Relaxed structures: Ba2MgWO6

A uniaxial stress strained Ba2MgWO6 along [001]. Positive strain is tensile. The atoms and the rest of the lattice relaxed, so that the only stress is the imposed one.

Ba2MgWO6 (Fm-3m), relaxed in PBE (VASP):
{"group": "Fm-3m", "cell": {"a": 8.175}, "sites": [["Ba", "8c", 0.25, 0.25, 0.25], ["Mg", "4b", 0, 0, 0.5], ["O", "24e", 0, 0, 0.2385], ["W", "4a", 0, 0, 0]]}

Ba2MgWO6 (Fm-3m), relaxed in SCAN (VASP):
{"group": "Fm-3m", "cell": {"a": 8.097}, "sites": [["Ba", "8c", 0.25, 0.25, 0.25], ["Mg", "4b", 0, 0, 0.5], ["O", "24e", 0, 0, 0.2388], ["W", "4a", 0, 0, 0]]}

Ba2MgWO6 (Fm-3m), -1.5% uniaxial strain along [001], relaxed in PBE (VASP):
{"group": "I4/mmm", "cell": {"a": 5.808, "c": 8.052}, "sites": [["Ba", "4d", 0, 0.5, 0.25], ["Mg", "2b", 0, 0, 0.5], ["O", "4e", 0, 0, 0.241], ["O", "8h", 0.2377, 0.2377, 0], ["W", "2a", 0, 0, 0]]}

Ba2MgWO6 (Fm-3m), -3% uniaxial strain along [001], relaxed in PBE (VASP):
{"group": "I4/mmm", "cell": {"a": 5.838, "c": 7.93}, "sites": [["Ba", "4d", 0, 0.5, 0.25], ["Mg", "2b", 0, 0, 0.5], ["O", "4e", 0, 0, 0.2432], ["O", "8h", 0.2368, 0.2368, 0], ["W", "2a", 0, 0, 0]]}

Ba2MgWO6 (Fm-3m), -4.5% uniaxial strain along [001], relaxed in PBE (VASP):
{"group": "I4/mmm", "cell": {"a": 5.869, "c": 7.807}, "sites": [["Ba", "4d", 0, 0.5, 0.25], ["Mg", "2b", 0, 0, 0.5], ["O", "4e", 0, 0, 0.2453], ["O", "8h", 0.2359, 0.2359, 0], ["W", "2a", 0, 0, 0]]}

Ba2MgWO6 (Fm-3m), -4.5% uniaxial strain along [001], relaxed in SCAN (VASP):
{"group": "I4/mmm", "cell": {"a": 5.813, "c": 7.732}, "sites": [["Ba", "4d", 0, 0.5, 0.25], ["Mg", "2b", 0, 0, 0.5], ["O", "4e", 0, 0, 0.2455], ["O", "8h", 0.2362, 0.2362, 0], ["W", "2a", 0, 0, 0]]}

Ba2MgWO6 (Fm-3m), -4.5% uniaxial strain along [001], other dimensions held, relaxed in PBE (VASP):
{"group": "I4/mmm", "cell": {"a": 5.781, "c": 7.807}, "sites": [["Ba", "4d", 0, 0.5, 0.25], ["Mg", "2b", 0, 0, 0.5], ["O", "4e", 0, 0, 0.245], ["O", "8h", 0.2382, 0.2382, 0], ["W", "2a", 0, 0, 0]]}
